Relaxed structures: HfOs

Films of HfOs with (110) faces were cut to different thicknesses. Each has the bulk's composition, and bare surfaces. The in-plane lattice was held at the bulk's, and all atoms relaxed.

The (110) surface of HfOs (Pm-3m), 4.6 Å film, relaxed in PBEsol (VASP):
4
Lattice="3.2194 0 0 0 4.553 0 0 0 15.2765" pbc="T T F"
Hf 0 2.276 6.509
Os 1.61 0 6.661
Os 1.61 2.276 8.615
Hf 0 0 8.767

The (110) surface of HfOs (Pm-3m), 6.8 Å film, relaxed in PBEsol (VASP):
6
Lattice="3.2194 0 0 0 4.553 0 0 0 17.553" pbc="T T F"
Hf 0 2.276 6.49
Os 1.61 0 6.622
Hf 0 0 8.776
Os 1.61 2.276 8.776
Os 1.61 0 10.931
Hf 0 2.276 11.063

The (110) surface of HfOs (Pm-3m), 9.1 Å film, relaxed in PBEsol (VASP):
8
Lattice="3.2194 0 0 0 4.553 0 0 0 19.8295" pbc="T T F"
Hf 0 2.276 6.49
Os 1.61 0 6.638
Hf 0 0 8.756
Os 1.61 2.276 8.777
Os 1.61 0 11.052
Hf 0 2.276 11.074
Os 1.61 2.276 13.191
Hf 0 0 13.34

The (110) surface of HfOs (Pm-3m), 11.4 Å film, relaxed in PBEsol (VASP):
10
Lattice="3.2194 0 0 0 4.553 0 0 0 22.1059" pbc="T T F"
Hf 0 2.276 6.471
Os 1.61 0 6.646
Hf 0 0 8.759
Os 1.61 2.276 8.788
Os 1.61 0 11.053
Hf 0 2.276 11.053
Hf 0 0 13.347
Os 1.61 2.276 13.318
Os 1.61 0 15.46
Hf 0 2.276 15.635
